Crystal record: BaBe2ZnB2O6F2 (P-3)

The starting structure is a calculated one from the Open Quantum Materials Database.

VASP relaxed the cell in HSE06, with PBE PAW potentials (Be, B, O, F, Zn, Ba_sv_GW), a 520 eV cutoff, Gaussian smearing of 0.02 eV, 25% exact exchange screened at 0.2 1/Å, and energies, forces and stresses corrected to twice the k-points along each axis by r2SCAN's change. A copy was also relaxed with r2SCAN (VASP) and the machine-learned potential SevenNet-l3i5.

Computing times, on virtual CPUs of a shared Intel Xeon server
Method | k-points | One run
HSE06 (VASP) | 4×4×2 | 5.3 min on 12 CPUs
r2SCAN (VASP) | 7×7×4 | 6.5 min on 2 CPUs
mBJ (VASP) | 7×7×4 | 8.1 min on 1 CPU
MGGAC (VASP) | 7×7×4 | 6.1 min on 2 CPUs
SCAN0 (VASP) | 4×4×2 | 5 min on 8 CPUs
HSE06+BSE (VASP) | 6×6×3 | 13 min on 16 CPUs
SevenNet-l3i5 | n/a | 1.6 s on 1 CPU
One run is the wall time to compute the 14-atom cell from scratch, at fixed geometry with those k-points, plus any analysis of its bands, orbitals and charges, which differs between methods. Semilocal runs correct the energies, forces and stresses of HSE06 (VASP) for a coarse k-mesh, and a single run's time leaves them out. The time of a method with +BSE in its name includes its semilocal bands and screening, but not the run whose gap it borrows.

The HSE06 k-mesh is coarse, which can put its gap about 0.05 eV off.

The crystal is trigonal, P-3 (No. 147), with a = 4.597 Å, c = 7.785 Å. Its sites are Be 2d (1/3, 2/3, 0.277); B 2d (2/3, 1/3, 0.329); O 6g (0.6503, 0.0262, 0.329); F 2d (1/3, 2/3, 0.069); Zn 1b (0, 0, 1/2); Ba 1a (0, 0, 0).

Method | Band gap (eV) | Formation energy (eV/atom) | Volume per atom (Å³) | Bulk modulus (GPa)
HSE06 | 7.13 | −2.860 | 10.18 | n/a
r2SCAN | 5.95 | −2.975 | 10.06 | n/a
SevenNet-l3i5 | n/a | −2.725 | 10.51 | 93

In HSE06 the gap is indirect; the valence edge is mainly O p; the conduction edge is mainly Zn s and O s. Excitons were added by the Bethe-Salpeter equation (HSE06+BSE, in VASP), on PBEsol bands moved rigidly to the gap of HSE06. In tests, such excitons' binding energies lay up to 35% above those of published calculations. The ions are held still. In a polar crystal their screening weakens the real binding, at times severalfold if it is well under 1 eV. The equation's k-mesh and limited bands can put its refractive index 5% off, or 10% near the absorption edge. HSE06's gap is often 1 to 3 eV too narrow in a wide-gap crystal, and about 1 eV in a thin film, which puts the excitons too low by as much, and an index up to 15% too high. In HSE06+BSE, the lowest direct exciton's binding energy is 1.18 eV and the mean refractive index at 589 nm is 1.75. The binding energy counts from the smallest direct gap, and that exciton is dark or weak.

The measured lattice constant a is 4.5998 Å at 293 K (Guo et al., 2021), while HSE06 gives 4.597 Å. The measured lattice constant c is 7.7037 Å at 293 K (Guo et al., 2021), while HSE06 gives 7.785 Å. The measured volume per atom is 10.08 Å³ at 293 K (Guo et al., 2021), while HSE06 gives 10.18 Å³.

At 0 K, SevenNet-l3i5 finds no imaginary vibration in a supercell of 56 atoms.